Relaxed structures: Ag2SiS3

Hydrostatic pressure was applied to Ag2SiS3. The atoms and the lattice relaxed at each pressure.

Ag2SiS3 (Cc), relaxed in BEEF-vdW (VASP):
{"group": "Cc", "cell": {"a": 6.689, "b": 12.61, "c": 6.487, "beta": 102.43}, "sites": [["Ag", "4a", 0.476, 0.237, 0.9932], ["Ag", "4a", 0.4833, 0.3973, 0.492], ["S", "4a", 0.3418, 0.4201, 0.0813], ["S", "4a", 0.3764, 0.2145, 0.5917], ["S", "4a", 0.3954, 0.0581, 0.1682], ["Si", "4a", 0.0227, 0.4226, 0.016]]}

Ag2SiS3 (Cc), at 2 GPa, relaxed in PBEsol (our DFT code):
{"group": "Cc", "cell": {"a": 6.432, "b": 11.992, "c": 6.38, "beta": 104.72}, "sites": [["Ag", "4a", 0.0048, 0.0982, 0.9975], ["Ag", "4a", 0.4551, 0.2329, 0.9791], ["S", "4a", 0.3564, 0.4174, 0.0955], ["S", "4a", 0.362, 0.2236, 0.584], ["S", "4a", 0.3942, 0.0608, 0.1653], ["Si", "4a", 0.023, 0.4183, 0.021]]}

Ag2SiS3 (Cc), at 4 GPa, relaxed in PBEsol (our DFT code):
{"group": "Cc", "cell": {"a": 6.286, "b": 11.977, "c": 6.31, "beta": 103.44}, "sites": [["Ag", "4a", 0.0494, 0.2721, 0.5146], ["Ag", "4a", 0.4947, 0.3977, 0.5156], ["S", "4a", 0.1096, 0.4422, 0.3272], ["S", "4a", 0.1375, 0.0815, 0.4139], ["S", "4a", 0.1383, 0.2755, 0.9106], ["Si", "4a", 0.4751, 0.0824, 0.4756]]}

Ag2SiS3 (Cc), at 6 GPa, relaxed in PBEsol (our DFT code):
{"group": "Cc", "cell": {"a": 6.198, "b": 11.932, "c": 6.244, "beta": 102.71}, "sites": [["Ag", "4a", 0.0619, 0.2759, 0.5255], ["Ag", "4a", 0.4906, 0.4015, 0.5056], ["S", "4a", 0.1039, 0.4435, 0.3238], ["S", "4a", 0.1309, 0.0855, 0.4085], ["S", "4a", 0.1459, 0.2737, 0.9208], ["Si", "4a", 0.4714, 0.0846, 0.4732]]}

Ag2SiS3 (Cc), at 8 GPa, relaxed in PBEsol (our DFT code):
{"group": "Cc", "cell": {"a": 5.733, "b": 11.969, "c": 6.093, "beta": 90.25}, "sites": [["Ag", "4a", 0.0508, 0.1274, 0.3893], ["Ag", "4a", 0.4948, 0.2204, 0.5455], ["S", "4a", 0.0924, 0.2731, 0.6552], ["S", "4a", 0.1247, 0.0678, 0.0072], ["S", "4a", 0.1593, 0.4453, 0.2178], ["Si", "4a", 0.4825, 0.0733, 0.0274]]}

Ag2SiS3 (Cc), at 8 GPa, relaxed in BEEF-vdW (VASP):
{"group": "Cc", "cell": {"a": 5.845, "b": 12.318, "c": 6.19, "beta": 90.93}, "sites": [["Ag", "4a", 0.003, 0.279, 0.0436], ["Ag", "4a", 0.0438, 0.1264, 0.3941], ["S", "4a", 0.0957, 0.2776, 0.649], ["S", "4a", 0.1307, 0.0683, 0.0059], ["S", "4a", 0.1508, 0.4485, 0.2221], ["Si", "4a", 0.4807, 0.0731, 0.0278]]}

Ag2SiS3 (Cc), at 8 GPa, relaxed in r2SCAN (our DFT code):
{"group": "Cc", "cell": {"a": 5.81, "b": 12.158, "c": 6.148, "beta": 90.51}, "sites": [["Ag", "4a", 0.0463, 0.1273, 0.3939], ["Ag", "4a", 0.4993, 0.2229, 0.5435], ["S", "4a", 0.0955, 0.2768, 0.6506], ["S", "4a", 0.1307, 0.0676, 0.0098], ["S", "4a", 0.1509, 0.4462, 0.2179], ["Si", "4a", 0.4819, 0.073, 0.0268]]}
